Relaxed structures: YVO4

In YVO4, one O atom in 24 was replaced by C or Ge. All runs used one cell of 36 atoms, in which the atoms and the lattice relaxed.

C substituting for O in YVO4 (I41/amd), 1 in 24, spin-polarized, relaxed in HSE06:
36
Lattice="0 7.1703 0.0089 7.1222 0 0 3.5611 -3.5969 -9.4534" pbc="T T T"
V 7.122 0.164 -9.344
O 5.813 3.517 -8.958
O 8.431 3.517 -8.958
O 5.801 0.095 -8.287
O 8.444 0.095 -8.287
Y 3.561 0.008 -7.867
V 7.122 3.584 -7.878
O 3.561 -2.275 -7.403
O 3.561 2.281 -7.398
O 7.122 -2.268 -6.813
O 7.122 2.297 -6.767
Y 7.122 0.005 -6.271
V 3.561 3.587 -6.319
O 2.258 0.01 -5.81
O 4.864 0.01 -5.81
O 2.26 3.581 -5.225
O 4.862 3.581 -5.225
V 3.561 0.007 -4.734
Y 7.122 3.574 -4.734
O 7.122 -1.323 -4.244
O 7.122 1.294 -4.236
O 3.561 -1.33 -3.689
O 3.561 1.299 -3.633
V 7.122 -0.018 -3.158
Y 3.561 3.58 -3.206
O 1.306 3.554 -2.668
O 5.816 3.554 -2.668
O 1.3 -0.022 -2.072
O 5.823 -0.022 -2.072
Y 3.561 -0.122 -1.637
V 7.122 3.567 -1.579
O 3.561 4.858 -1.198
C 3.561 2.175 -0.862
O 7.122 2.273 -0.482
O 7.122 4.883 -0.507
Y 7.122 -0.006 -0.016

C substituting for O in YVO4 (I41/amd), 1 in 24, spin-polarized, relaxed in PBEsol:
36
Lattice="0 7.146 0.0109 7.1101 0 0 3.555 -3.5874 -9.417" pbc="T T T"
V 7.11 0.155 -9.309
O 5.793 3.51 -8.939
O 8.427 3.51 -8.939
O 5.779 0.086 -8.244
O 8.441 0.086 -8.244
Y 3.555 0.006 -7.835
V 7.11 3.578 -7.85
O 3.555 -2.256 -7.384
O 3.555 2.261 -7.384
O 7.11 -2.249 -6.769
O 7.11 2.275 -6.74
V 3.555 3.571 -6.292
Y 7.11 0.004 -6.248
O 2.243 0.013 -5.797
O 4.867 0.013 -5.797
O 2.244 3.561 -5.193
O 4.866 3.561 -5.193
V 3.555 0.008 -4.714
Y 7.11 3.562 -4.714
O 7.11 -1.331 -4.237
O 7.11 1.304 -4.234
O 3.555 -1.345 -3.673
O 3.555 1.303 -3.594
Y 3.555 3.557 -3.183
V 7.11 -0.015 -3.146
O 1.315 3.539 -2.666
O 5.795 3.539 -2.666
O 1.308 -0.016 -2.053
O 5.802 -0.016 -2.053
Y 3.555 -0.123 -1.633
V 7.11 3.557 -1.57
O 3.555 4.841 -1.214
C 3.555 2.147 -0.848
O 7.11 2.256 -0.463
O 7.11 4.883 -0.493
Y 7.11 -0.002 -0.017

C substituting for O in YVO4 (I41/amd), 1 in 24, spin-polarized, relaxed in r2SCAN:
36
Lattice="0 7.1723 0.0119 7.1293 0 0 3.5647 -3.6018 -9.4883" pbc="T T T"
V 7.129 0.161 -9.377
O 5.812 3.515 -8.994
O 8.447 3.515 -8.994
O 5.799 0.096 -8.312
O 8.459 0.096 -8.312
Y 3.565 0.002 -7.894
V 7.129 3.585 -7.906
O 3.565 -2.272 -7.434
O 3.565 2.269 -7.427
O 7.129 -2.261 -6.834
O 7.129 2.288 -6.789
Y 7.129 0.004 -6.294
V 3.565 3.583 -6.339
O 2.253 0.005 -5.835
O 4.876 0.005 -5.835
O 2.254 3.576 -5.238
O 4.875 3.576 -5.238
V 3.565 0.002 -4.751
Y 7.129 3.575 -4.749
O 7.129 -1.332 -4.263
O 7.129 1.303 -4.256
O 3.565 -1.345 -3.701
O 3.565 1.302 -3.641
V 7.129 -0.018 -3.169
Y 3.565 3.572 -3.21
O 1.314 3.555 -2.679
O 5.815 3.555 -2.679
O 1.308 -0.02 -2.076
O 5.822 -0.02 -2.076
Y 3.565 -0.12 -1.646
V 7.129 3.569 -1.582
O 3.565 4.864 -1.205
C 3.565 2.169 -0.865
O 7.129 2.267 -0.476
O 7.129 4.895 -0.503
Y 7.129 -0.005 -0.016

Ge substituting for O in YVO4 (I41/amd), 1 in 24, spin-polarized, relaxed in HSE06:
36
Lattice="0 7.1987 0.1377 7.0515 0 0 3.5258 -3.783 -9.8175" pbc="T T T"
V 7.052 0.17 -9.536
O 5.817 -3.349 -9.418
O 8.286 -3.349 -9.418
O 5.722 0.078 -8.416
O 8.381 0.078 -8.416
Y 3.526 -0.075 -8.115
V 7.052 3.628 -7.85
O 3.526 2.252 -7.69
O 3.526 -2.351 -7.565
O 7.052 -2.308 -6.853
O 7.052 2.235 -6.889
Y 7.052 -0.027 -6.478
V 3.526 3.472 -6.474
O 2.227 -0.074 -6.015
O 4.824 -0.074 -6.015
O 2.237 3.399 -5.352
O 4.815 3.399 -5.352
V 3.526 -0.149 -4.974
Y 7.052 3.493 -4.76
O 7.052 -1.426 -4.298
O 7.052 1.206 -4.336
O 3.526 5.631 -3.863
O 3.526 1.086 -3.8
V 7.052 -0.106 -3.256
Y 3.526 3.351 -3.334
O 1.299 3.469 -2.684
O 5.753 3.469 -2.684
O 1.299 -0.098 -2.151
O 5.752 -0.098 -2.151
Y 3.526 -0.525 -2.036
V 7.052 3.57 -1.577
O 3.526 4.591 -1.347
Ge 3.526 1.657 -0.454
O 7.052 2.302 -0.451
O 7.052 4.914 -0.523
Y 7.052 0.048 -0.05

Ge substituting for O in YVO4 (I41/amd), 1 in 24, spin-polarized, relaxed in PBEsol:
36
Lattice="0 7.1745 0.1154 7.0457 0 0 3.5229 -3.7415 -9.7253" pbc="T T T"
V 7.046 0.185 -9.462
O 5.813 -3.327 -9.304
O 8.278 -3.327 -9.304
O 5.717 0.112 -8.372
O 8.374 0.112 -8.372
Y 3.523 -0.067 -8.063
V 7.046 3.621 -7.814
O 3.523 -2.33 -7.554
O 3.523 2.228 -7.642
O 7.046 -2.291 -6.783
O 7.046 2.229 -6.837
Y 7.046 -0.015 -6.395
V 3.523 3.472 -6.438
O 2.215 -0.068 -6.002
O 4.83 -0.068 -6.002
O 2.223 3.4 -5.308
O 4.823 3.4 -5.308
V 3.523 -0.134 -4.943
Y 7.046 3.497 -4.724
O 7.046 -1.411 -4.271
O 7.046 1.227 -4.317
O 3.523 5.609 -3.854
O 3.523 1.106 -3.748
Y 3.523 3.352 -3.323
V 7.046 -0.084 -3.211
O 1.308 3.471 -2.684
O 5.737 3.471 -2.684
O 1.31 -0.066 -2.097
O 5.736 -0.066 -2.097
Y 3.523 -0.513 -2.017
V 7.046 3.574 -1.568
O 3.523 4.596 -1.36
Ge 3.523 1.681 -0.462
O 7.046 4.931 -0.506
O 7.046 2.3 -0.42
Y 7.046 0.052 -0.021

Ge substituting for O in YVO4 (I41/amd), 1 in 24, spin-polarized, relaxed in r2SCAN:
36
Lattice="0 7.203 0.131 7.06 0 0 3.53 -3.7759 -9.8242" pbc="T T T"
V 7.06 0.163 -9.55
O 5.827 -3.355 -9.436
O 8.293 -3.355 -9.436
O 5.728 0.099 -8.429
O 8.392 0.099 -8.429
Y 3.53 -0.079 -8.126
V 7.06 3.63 -7.87
O 3.53 2.238 -7.7
O 3.53 -2.353 -7.601
O 7.06 -2.3 -6.864
O 7.06 2.237 -6.895
Y 7.06 -0.02 -6.473
V 3.53 3.473 -6.487
O 2.224 -0.08 -6.028
O 4.836 -0.08 -6.028
O 2.232 3.403 -5.357
O 4.828 3.403 -5.357
V 3.53 -0.15 -4.975
Y 7.06 3.506 -4.768
O 7.06 -1.423 -4.314
O 7.06 1.224 -4.348
O 3.53 5.625 -3.864
O 3.53 1.097 -3.793
V 7.06 -0.095 -3.257
Y 3.53 3.353 -3.337
O 1.306 3.48 -2.695
O 5.754 3.48 -2.695
O 1.306 -0.084 -2.145
O 5.754 -0.084 -2.145
Y 3.53 -0.517 -2.023
V 7.06 3.582 -1.578
O 3.53 4.602 -1.349
Ge 3.53 1.669 -0.454
O 7.06 4.937 -0.519
O 7.06 2.308 -0.438
Y 7.06 0.048 -0.04
